Computed properties of Co3GaAl3 (R-3m)

The starting structure is a calculated one from the Alexandria database (agm005905149).

We optimised the atoms and lattice with plane-wave r2SCAN in VASP, keeping the symmetry. We then ran OFR2 (VASP) on the result. For comparison we relaxed it with PBEsol (GPAW) and the machine-learned potential SevenNet-l3i5.

Computing times, on virtual CPUs of a shared Intel Xeon server
Method | k-points | One run
r2SCAN (VASP) | 10×10×10 | not given
r2SCAN (GPAW) | 10×10×10 | 6.4 min on 8 CPUs
PBEsol (GPAW) | 10×10×10 | 3.1 min on 6 CPUs
OFR2 (VASP) | 10×10×10 | not given
SevenNet-l3i5 | n/a | under 1 s on 1 CPU
PBEsol+DMFT (w2dynamics) | 8×8×8 | not given
One run is the wall time to compute the 7-atom cell from scratch, at fixed geometry with those k-points, plus any analysis of its bands, orbitals and charges, which differs between methods. DMFT's k-points and times are for primitive cells, which can have fewer atoms, and one run covers its bands and all the iterations of its loop.

r2SCAN tends to overstate a metal's moments. OFR2 is an orbital-free form of r2SCAN, made for metals, which takes the density's Laplacian in place of the kinetic energy density. The density of states is a broadened average over interpolated bands, and can be 20% or more from the value at the Fermi level itself. The spins were started parallel, and another order may lie lower.

The crystal is trigonal (R-3m). Its primitive cell in extended XYZ format, in Å:
7
Lattice="3.9799 2.2978 1.6283 -3.9799 2.2978 1.6283 0 -4.5956 1.6283" pbc="T T T"
Al 0 2.298 1.628
Al -1.99 -1.149 1.628
Al 1.99 -1.149 1.628
Co 0 -2.298 0.814
Co 1.99 1.149 0.814
Co -1.99 1.149 0.814
Ga 0 0 0

At 0 K, SevenNet-l3i5 finds no imaginary vibration in a supercell of 56 atoms.

Formation energy (eV/atom): r2SCAN gives −0.386, PBEsol gives −0.434, SevenNet-l3i5 gives −0.543
Spin moment per atom (μB): r2SCAN gives 0.15, PBEsol gives 0.10, OFR2 gives 0.13
Volume per atom (Å³): r2SCAN gives 12.76, PBEsol gives 12.84, SevenNet-l3i5 gives 13.17
Bulk modulus (GPa): SevenNet-l3i5 gives 147
Density of states within 0.4 eV of E_F (states/eV per atom): r2SCAN gives 0.40, PBEsol gives 0.54, OFR2 gives 0.47

It has no band gap in r2SCAN, and the states at the Fermi level are mainly Co d. Dynamical mean-field theory (PBEsol+DMFT in w2dynamics; U = 7.3 eV and J = 0.88 eV on Co d) describes the paramagnet at 600 K. Such results depend on U and J. The paramagnet is a Fermi liquid. It has a mass enhancement of 1.5 and no large unscreened d moment.